Crystal record: CuCoAl (P-62m)

This crystal was derived from TiCoAl (P-62m) by replacing Ti by Cu.

We optimised the atoms and lattice with plane-wave PBEsol in VASP, keeping the symmetry. We then ran rMS-RPBEl (VASP) on the result. For comparison we relaxed it with the machine-learned potential SevenNet-l3i5 and r2SCAN (GPAW).

Computing times, on virtual CPUs of a shared Intel Xeon server
Method | k-points | One run
PBEsol (VASP) | 5×5×10 | not given
rMS-RPBEl (VASP) | 5×5×10 | not given
r2SCAN (GPAW) | 5×5×10 | 4.2 min on 8 CPUs
SevenNet-l3i5 | n/a | under 1 s on 1 CPU
One run is the wall time to compute the 9-atom cell from scratch, at fixed geometry with those k-points, plus any analysis of its bands, orbitals and charges, which differs between methods.

rMS-RPBEl is a regularised meta-GGA “made simple”, meant for molecules on metals. The density of states is a broadened average over interpolated bands, and can be 20% or more from the value at the Fermi level itself. Bulk CuCoAl was computed with parallel spins. At its relaxed geometry under PBEsol, one antiparallel start ends about 50 meV per magnetic atom higher, and no other order was tried.

The crystal is hexagonal (P-62m). Its primitive cell in POSCAR format:
CuCoAl
1.0
6.8787 0 0
-3.4394 5.9572 0
0 0 2.5958
Al Cu Co
3 3 3
Direct
0.7045 0 0.5
0.2955 0.2955 0.5
0 0.7045 0.5
0.3707 0 0
0.6293 0.6293 0
0 0.3707 0
0 0 0
0.3333 0.6667 0.5
0.6667 0.3333 0.5

Formation energy (eV/atom): PBEsol gives −0.138, SevenNet-l3i5 gives −0.140
Spin moment per atom (μB): PBEsol gives 0.19, rMS-RPBEl gives 0.30, r2SCAN gives 0.32
Volume per atom (Å³): PBEsol gives 11.82, SevenNet-l3i5 gives 12.26
Bulk modulus (GPa): SevenNet-l3i5 gives 139
Density of states at E_F (states/eV per atom): PBEsol gives 0.68, rMS-RPBEl gives 0.43, r2SCAN gives 0.34

It has no band gap in PBEsol, and the states at the Fermi level are mainly Co d.

At 0 K, SevenNet-l3i5 finds it unstable, with imaginary vibration at the zone centre (down to 42i cm⁻¹).